Relaxed structures: Hf2Ti3Nb3C4

In Hf2Ti3Nb3C4, one C atom in 16 (site 3 of 4) was replaced by N or P. All runs used one cell of 48 atoms, in which the atoms and the lattice relaxed.

Hf2Ti3Nb3C4 (P3m1), relaxed in r2SCAN:
{"group": "P3m1", "cell": {"a": 3.116, "c": 20.006}, "sites": [["C", "1b", "1/3", "2/3", 0.563], ["C", "1b", "1/3", "2/3", 0.9381], ["C", "1c", "2/3", "1/3", 0.0658], ["C", "1c", "2/3", "1/3", 0.4361], ["Hf", "1a", 0, 0, 0.2501], ["Hf", "1a", 0, 0, 0.7502], ["Nb", "1b", "1/3", "2/3", 0.3757], ["Nb", "1c", "2/3", "1/3", 0.623], ["Nb", "1c", "2/3", "1/3", 0.8781], ["Ti", "1a", 0, 0, 0.0011], ["Ti", "1a", 0, 0, 0.4992], ["Ti", "1b", "1/3", "2/3", 0.1196]]}

Hf2Ti3Nb3C4 (P3m1), relaxed in PBEsol:
{"group": "P3m1", "cell": {"a": 3.089, "c": 19.845}, "sites": [["C", "1b", "1/3", "2/3", 0.5627], ["C", "1b", "1/3", "2/3", 0.9384], ["C", "1c", "2/3", "1/3", 0.0658], ["C", "1c", "2/3", "1/3", 0.436], ["Hf", "1a", 0, 0, 0.2496], ["Hf", "1a", 0, 0, 0.7502], ["Nb", "1b", "1/3", "2/3", 0.3758], ["Nb", "1c", "2/3", "1/3", 0.6228], ["Nb", "1c", "2/3", "1/3", 0.8783], ["Ti", "1a", 0, 0, 0.0014], ["Ti", "1a", 0, 0, 0.4992], ["Ti", "1b", "1/3", "2/3", 0.1199]]}

Hf2Ti3Nb3C4 (P3m1), relaxed in HSE06:
{"group": "P3m1", "cell": {"a": 3.105, "c": 19.966}, "sites": [["C", "1b", "1/3", "2/3", 0.5626], ["C", "1b", "1/3", "2/3", 0.9385], ["C", "1c", "2/3", "1/3", 0.0655], ["C", "1c", "2/3", "1/3", 0.4366], ["Hf", "1a", 0, 0, 0.2508], ["Hf", "1a", 0, 0, 0.7501], ["Nb", "1b", "1/3", "2/3", 0.3765], ["Nb", "1c", "2/3", "1/3", 0.6221], ["Nb", "1c", "2/3", "1/3", 0.8788], ["Ti", "1a", 0, 0, 0.0008], ["Ti", "1a", 0, 0, 0.4991], ["Ti", "1b", "1/3", "2/3", 0.1185]]}

N substituting for C (site 3 of 4) in Hf2Ti3Nb3C4 (P3m1), 1 in 16, relaxed in r2SCAN:
{"group": "P3m1", "cell": {"a": 6.224, "c": 20.006}, "sites": [["C", "1a", 0, 0, 0.4368], ["C", "1c", "2/3", "1/3", 0.5639], ["C", "1c", "2/3", "1/3", 0.9347], ["C", "3d", 0, 0.5, 0.4369], ["C", "3d", 0.1662, 0.3325, 0.9347], ["C", "3d", 0.1667, 0.3333, 0.5639], ["C", "3d", 0.5001, 0.0003, 0.0617], ["Hf", "1b", "1/3", "2/3", 0.2487], ["Hf", "1b", "1/3", "2/3", 0.7501], ["Hf", "3d", 0.3329, 0.1664, 0.2498], ["Hf", "3d", 0.333, 0.1665, 0.7502], ["N", "1a", 0, 0, 0.0606], ["Nb", "1a", 0, 0, 0.6243], ["Nb", "1c", "2/3", "1/3", 0.1221], ["Nb", "1c", "2/3", "1/3", 0.3769], ["Nb", "3d", 0, 0.5, 0.6244], ["Nb", "3d", 0.1664, 0.3328, 0.1217], ["Nb", "3d", 0.1667, 0.3335, 0.3767], ["Ti", "1a", 0, 0, 0.8801], ["Ti", "1b", "1/3", "2/3", 0.5007], ["Ti", "1b", "1/3", "2/3", 0.9989], ["Ti", "3d", 0.3328, 0.1664, 0.9991], ["Ti", "3d", 0.3333, 0.1667, 0.5008], ["Ti", "3d", 0.5002, 0.0003, 0.8806]]}

N substituting for C (site 3 of 4) in Hf2Ti3Nb3C4 (P3m1), 1 in 16, relaxed in PBEsol:
{"group": "P3m1", "cell": {"a": 6.171, "c": 19.84}, "sites": [["C", "1a", 0, 0, 0.4372], ["C", "1c", "2/3", "1/3", 0.5641], ["C", "1c", "2/3", "1/3", 0.9345], ["C", "3d", 0.0001, 0.5, 0.4372], ["C", "3d", 0.1663, 0.3326, 0.9344], ["C", "3d", 0.1667, 0.3333, 0.5641], ["C", "3d", 0.5001, 0.0003, 0.0614], ["Hf", "1b", "1/3", "2/3", 0.2489], ["Hf", "1b", "1/3", "2/3", 0.7509], ["Hf", "3d", 0.3332, 0.1666, 0.2497], ["Hf", "3d", 0.3332, 0.1666, 0.7509], ["N", "1a", 0, 0, 0.0605], ["Nb", "1a", 0, 0, 0.6244], ["Nb", "1c", "2/3", "1/3", 0.1219], ["Nb", "1c", "2/3", "1/3", 0.3771], ["Nb", "3d", 0.1662, 0.3325, 0.1213], ["Nb", "3d", 0.1667, 0.3334, 0.377], ["Nb", "3d", 0.5, 0, 0.6244], ["Ti", "1a", 0, 0, 0.8797], ["Ti", "1b", "1/3", "2/3", 0.5009], ["Ti", "1b", "1/3", "2/3", 0.9986], ["Ti", "3d", 0.3324, 0.1662, 0.999], ["Ti", "3d", 0.3333, 0.1666, 0.5009], ["Ti", "3d", 0.5002, 0.0004, 0.8802]]}

N substituting for C (site 3 of 4) in Hf2Ti3Nb3C4 (P3m1), 1 in 16, relaxed in HSE06:
{"group": "P3m1", "cell": {"a": 6.204, "c": 19.963}, "sites": [["C", "1a", 0, 0, 0.4371], ["C", "1c", "2/3", "1/3", 0.5634], ["C", "1c", "2/3", "1/3", 0.935], ["C", "3d", 0, 0.5, 0.4373], ["C", "3d", 0.1662, 0.3324, 0.935], ["C", "3d", 0.1667, 0.3334, 0.5634], ["C", "3d", 0.5001, 0.0003, 0.0615], ["Hf", "1b", "1/3", "2/3", 0.2484], ["Hf", "1b", "1/3", "2/3", 0.7494], ["Hf", "3d", 0.3329, 0.1665, 0.7495], ["Hf", "3d", 0.3337, 0.1669, 0.2499], ["N", "1a", 0, 0, 0.0605], ["Nb", "1a", 0, 0, 0.6236], ["Nb", "1c", "2/3", "1/3", 0.1212], ["Nb", "1c", "2/3", "1/3", 0.3779], ["Nb", "3d", 0, 0.5, 0.6237], ["Nb", "3d", 0.1665, 0.333, 0.121], ["Nb", "3d", 0.1669, 0.3337, 0.3776], ["Ti", "1a", 0, 0, 0.881], ["Ti", "1b", "1/3", "2/3", 0.5008], ["Ti", "1b", "1/3", "2/3", 0.9992], ["Ti", "3d", 0.3327, 0.1664, 0.9994], ["Ti", "3d", 0.3333, 0.1667, 0.5009], ["Ti", "3d", 0.5002, 0.0004, 0.8817]]}

P substituting for C (site 3 of 4) in Hf2Ti3Nb3C4 (P3m1), 1 in 16, relaxed in r2SCAN:
{"group": "P3m1", "cell": {"a": 6.271, "c": 20.081}, "sites": [["C", "1a", 0, 0, 0.4386], ["C", "1c", "2/3", "1/3", 0.5643], ["C", "1c", "2/3", "1/3", 0.931], ["C", "3d", 0.1667, 0.3333, 0.5642], ["C", "3d", 0.1677, 0.3354, 0.9323], ["C", "3d", 0.5001, 0.0003, 0.4377], ["C", "3d", 0.5003, 0.0005, 0.0616], ["Hf", "1b", "1/3", "2/3", 0.2589], ["Hf", "1b", "1/3", "2/3", 0.7492], ["Hf", "3d", 0.3325, 0.1662, 0.749], ["Hf", "3d", 0.3354, 0.1677, 0.2495], ["Nb", "1a", 0, 0, 0.6238], ["Nb", "1c", "2/3", "1/3", 0.1191], ["Nb", "1c", "2/3", "1/3", 0.3776], ["Nb", "3d", 0.1658, 0.3316, 0.3789], ["Nb", "3d", 0.1779, 0.3558, 0.1273], ["Nb", "3d", 0.5, 0, 0.6239], ["P", "1a", 0, 0, 0.0627], ["Ti", "1a", 0, 0, 0.8795], ["Ti", "1b", "1/3", "2/3", 0.5015], ["Ti", "1b", "1/3", "2/3", 0.9983], ["Ti", "3d", 0.0049, 0.5024, 0.8777], ["Ti", "3d", 0.3337, 0.1668, 0.5013], ["Ti", "3d", 0.3488, 0.1744, 0.9951]]}

P substituting for C (site 3 of 4) in Hf2Ti3Nb3C4 (P3m1), 1 in 16, relaxed in PBEsol:
{"group": "P3m1", "cell": {"a": 6.219, "c": 19.906}, "sites": [["C", "1a", 0, 0, 0.4389], ["C", "1c", "2/3", "1/3", 0.5644], ["C", "1c", "2/3", "1/3", 0.9304], ["C", "3d", 0.1667, 0.3333, 0.5643], ["C", "3d", 0.1677, 0.3354, 0.9322], ["C", "3d", 0.5001, 0.0002, 0.0614], ["C", "3d", 0.5001, 0.0003, 0.438], ["Hf", "1b", "1/3", "2/3", 0.2591], ["Hf", "1b", "1/3", "2/3", 0.7493], ["Hf", "3d", 0.3322, 0.1661, 0.7497], ["Hf", "3d", 0.3347, 0.1673, 0.2497], ["Nb", "1a", 0, 0, 0.6238], ["Nb", "1c", "2/3", "1/3", 0.1192], ["Nb", "1c", "2/3", "1/3", 0.3781], ["Nb", "3d", 0.1658, 0.3317, 0.3791], ["Nb", "3d", 0.1779, 0.3557, 0.1271], ["Nb", "3d", 0.5, 0, 0.6239], ["P", "1a", 0, 0, 0.062], ["Ti", "1a", 0, 0, 0.8791], ["Ti", "1b", "1/3", "2/3", 0.5015], ["Ti", "1b", "1/3", "2/3", 0.9981], ["Ti", "3d", 0.0047, 0.5024, 0.8772], ["Ti", "3d", 0.3336, 0.1668, 0.5014], ["Ti", "3d", 0.3493, 0.1747, 0.9947]]}

P substituting for C (site 3 of 4) in Hf2Ti3Nb3C4 (P3m1), 1 in 16, relaxed in HSE06:
{"group": "P3m1", "cell": {"a": 6.252, "c": 20.037}, "sites": [["C", "1a", 0, 0, 0.439], ["C", "1c", "2/3", "1/3", 0.5639], ["C", "1c", "2/3", "1/3", 0.9314], ["C", "3d", 0.1666, 0.3333, 0.5636], ["C", "3d", 0.1676, 0.3351, 0.9327], ["C", "3d", 0.5001, 0.0002, 0.438], ["C", "3d", 0.5003, 0.0005, 0.0611], ["Hf", "1b", "1/3", "2/3", 0.26], ["Hf", "1b", "1/3", "2/3", 0.7492], ["Hf", "3d", 0.3335, 0.1667, 0.748], ["Hf", "3d", 0.3351, 0.1675, 0.2491], ["Nb", "1a", 0, 0, 0.6231], ["Nb", "1c", "2/3", "1/3", 0.1175], ["Nb", "1c", "2/3", "1/3", 0.3783], ["Nb", "3d", 0, 0.5, 0.6232], ["Nb", "3d", 0.1656, 0.3311, 0.3798], ["Nb", "3d", 0.1786, 0.3573, 0.1266], ["P", "1a", 0, 0, 0.063], ["Ti", "1a", 0, 0, 0.8806], ["Ti", "1b", "1/3", "2/3", 0.5017], ["Ti", "1b", "1/3", "2/3", 0.9988], ["Ti", "3d", 0.0055, 0.5028, 0.8788], ["Ti", "3d", 0.3336, 0.1668, 0.5014], ["Ti", "3d", 0.3484, 0.1742, 0.9955]]}
